Relaxed structures: InAl3As3Sb

One point defect at a time was put into InAl3As3Sb: Al vacancy (next to 2 As and 2 Sb); Al-on-As antisite (next to 3 Al and 1 In); In-on-Sb antisite. The perfect cell has 32 atoms. Its lattice was held, and the atoms relaxed.

InAl3As3Sb (Amm2), relaxed in r2SCAN:
{"group": "Amm2", "cell": {"a": 4.175, "b": 8.358, "c": 11.818}, "sites": [["Al", "2b", 0.5, 0, 0.4899], ["Al", "4d", 0, 0.2404, 0.2546], ["As", "2a", 0, 0, 0.1355], ["As", "4e", 0.5, 0.2408, 0.3698], ["In", "2b", 0.5, 0, 0.0004], ["Sb", "2a", 0, 0, 0.6254]]}

A neutral Al vacancy (next to 2 As and 2 Sb) in InAl3As3Sb (Amm2), 32-atom cell, relaxed in r2SCAN:
{"group": "Imm2", "cell": {"a": 8.358, "b": 16.702, "c": 11.818}, "sites": [["Al", "2a", 0, 0, 0.5052], ["Al", "4d", 0, 0.2615, 0.5152], ["Al", "8e", 0.2395, 0.1224, 0.7447], ["Al", "8e", 0.2406, 0.3782, 0.7443], ["As", "4c", 0.2297, 0.5, 0.6261], ["As", "4c", 0.2389, 0, 0.6251], ["As", "4d", 0, 0.1226, 0.865], ["As", "4d", 0, 0.3741, 0.8642], ["As", "8e", 0.2437, 0.2511, 0.6324], ["In", "2a", 0, 0, 0.0081], ["In", "2b", 0, 0.5, 0.9965], ["In", "4d", 0, 0.2487, 0.998], ["Sb", "4d", 0, 0.1324, 0.3757], ["Sb", "4d", 0, 0.4003, 0.3781]]}

A neutral Al vacancy (next to 2 As and 2 Sb) in InAl3As3Sb (Amm2), 32-atom cell, relaxed in PBEsol:
{"group": "C2", "cell": {"a": 18.647, "b": 11.782, "c": 8.342, "beta": 116.57}, "sites": [["Al", "2b", 0, 0.1312, 0.5], ["Al", "4c", 0.1209, 0.8669, 0.3605], ["Al", "4c", 0.1209, 0.8669, 0.8813], ["Al", "4c", 0.1225, 0.3719, 0.8646], ["Al", "4c", 0.1225, 0.3719, 0.3805], ["Al", "4c", 0.24, 0.6393, 0.24], ["As", "4c", 0, 0.2517, 0.2597], ["As", "4c", 0, 0.7443, 0.2213], ["As", "4c", 0.1223, 0.4911, 0.6223], ["As", "4c", 0.1258, 0.989, 0.1258], ["As", "4c", 0.2495, 0.7576, 0.4936], ["As", "4c", 0.2495, 0.7576, 0.0053], ["In", "2a", 0, 0.1216, 0], ["In", "2b", 0, 0.6345, 0.5], ["In", "4c", 0.2488, 0.6231, 0.7488], ["Sb", "4c", 0.0991, 0.5089, 0.0991], ["Sb", "4c", 0.131, 0.9987, 0.631]]}

A neutral Al-on-As antisite (next to 3 Al and 1 In) in InAl3As3Sb (Amm2), 32-atom cell, relaxed in r2SCAN:
32
Lattice="0 -8.3576 0 8.3508 -4.1788 5.909 -8.3508 4.1788 5.909" pbc="T T T"
Sb 0 -4.246 1.525
As -0.039 -0.036 1.565
Al 4.201 -10.385 2.979
Al -4.182 -1.954 3.003
Al -0.026 -2.027 2.979
Al -4.22 2.045 3.033
Al -0.147 -6.456 3.055
Al 2.088 -6.249 4.243
As 2.088 -2.001 4.302
As -2.184 -6.34 4.4
As -2.092 -2.01 4.363
Al 2.088 -8.484 5.804
Al 6.29 -8.366 5.788
Al -6.263 -0.01 5.818
Al -2.115 -0.008 5.788
In -2.045 -4.172 5.908
In 2.088 -4.181 5.887
In 6.22 -4.172 5.908
In -6.263 -4.146 5.936
Sb -0.01 -8.311 7.377
Sb 4.185 -8.311 7.377
Sb -4.176 -0.067 7.434
As -4.137 -4.214 7.474
As 0.022 -4.112 7.523
As 4.154 -4.112 7.523
Al 0.006 -6.132 8.911
Al 0.045 -2.134 8.942
Al -4.028 -2.278 8.964
As -2.083 -6.189 10.272
As 2.088 -6.176 10.278
As -1.991 -2.161 10.309
As 2.088 -2.148 10.324

A neutral Al-on-As antisite (next to 3 Al and 1 In) in InAl3As3Sb (Amm2), 32-atom cell, relaxed in PBEsol:
32
Lattice="-0.0004 -8.3418 0 8.339 -4.1704 5.8911 -8.339 4.1704 5.8911" pbc="T T T"
Sb 0.001 -4.251 1.529
As -0.035 -0.037 1.557
Al 4.193 -10.373 2.97
Al -4.175 -1.954 2.992
Al -0.024 -2.032 2.97
Al -4.22 2.049 3.019
Al -0.152 -6.451 3.056
Al 4.321 -6.45 3.056
Al 2.084 -6.23 4.227
As -2.09 -2.011 4.35
As 2.085 -2.001 4.292
As -2.19 -6.324 4.392
Al 2.084 -8.429 5.764
Al 6.283 -8.351 5.775
Al -6.254 -0.014 5.807
Al -2.114 -0.01 5.775
In -2.044 -4.161 5.891
In 2.085 -4.162 5.871
In 6.213 -4.161 5.891
In -6.255 -4.137 5.916
Sb -0.006 -8.294 7.35
Sb 4.175 -8.294 7.35
As -4.134 -4.208 7.448
Sb -4.171 -0.08 7.42
As 0.021 -4.105 7.493
As 4.148 -4.104 7.493
Al 0.005 -6.125 8.883
Al 0.05 -2.122 8.91
As -2.08 -6.182 10.241
As 2.084 -6.168 10.246
As -1.98 -2.153 10.283
As 2.085 -2.143 10.299

A neutral In-on-Sb antisite in InAl3As3Sb (Amm2), 32-atom cell, relaxed in r2SCAN:
{"group": "Imm2", "cell": {"a": 8.358, "b": 16.702, "c": 11.818}, "sites": [["Al", "4c", 0.2393, 0.5, 0.7369], ["Al", "4c", 0.2429, 0, 0.7486], ["Al", "4d", 0, 0.1168, 0.5242], ["Al", "4d", 0, 0.3697, 0.5046], ["Al", "8e", 0.2409, 0.2527, 0.7461], ["As", "2a", 0, 0, 0.8648], ["As", "2b", 0, 0.5, 0.8621], ["As", "4d", 0, 0.251, 0.8641], ["As", "8e", 0.2378, 0.3736, 0.625], ["As", "8e", 0.2463, 0.1255, 0.6356], ["In", "2a", 0, 0, 0.3664], ["In", "4d", 0, 0.1258, 0.9983], ["In", "4d", 0, 0.376, 0.9991], ["Sb", "2b", 0, 0.5, 0.3776], ["Sb", "4d", 0, 0.2388, 0.3753]]}

A neutral In-on-Sb antisite in InAl3As3Sb (Amm2), 32-atom cell, relaxed in PBEsol:
32
Lattice="-0.0004 -8.3418 0 8.339 -4.1704 5.8911 -8.339 4.1704 5.8911" pbc="T T T"
Sb 0 -4.171 1.433
As 0 0 1.594
Al 4.217 -10.357 2.99
Al 0 -6.307 2.961
Al 4.217 -6.326 2.99
Al -4.217 -2.015 2.99
Al 0 -2.034 2.961
Al -4.217 2.015 2.99
As -2.095 -6.277 4.291
As 2.094 -6.277 4.291
As -2.095 -2.065 4.291
As 2.094 -2.065 4.291
As 6.232 -10.326 4.423
As 6.232 -6.357 4.423
As -6.232 -1.985 4.423
As -6.232 1.984 4.423
Al 1.92 -8.342 5.596
Al -1.921 0 5.596
Al 6.151 -8.341 5.848
Al -6.151 0 5.848
In -6.244 -4.171 5.911
In -2.071 -4.171 5.905
In 2.07 -4.171 5.905
In 6.244 -4.171 5.911
Sb 3.954 -8.342 7.354
Sb -3.955 0 7.354
As -4.155 -4.171 7.49
As 0 -4.171 7.512
As 4.155 -4.171 7.49
In 0 0 7.478
Al 0 -6.166 8.995
Al 0 -2.176 8.995
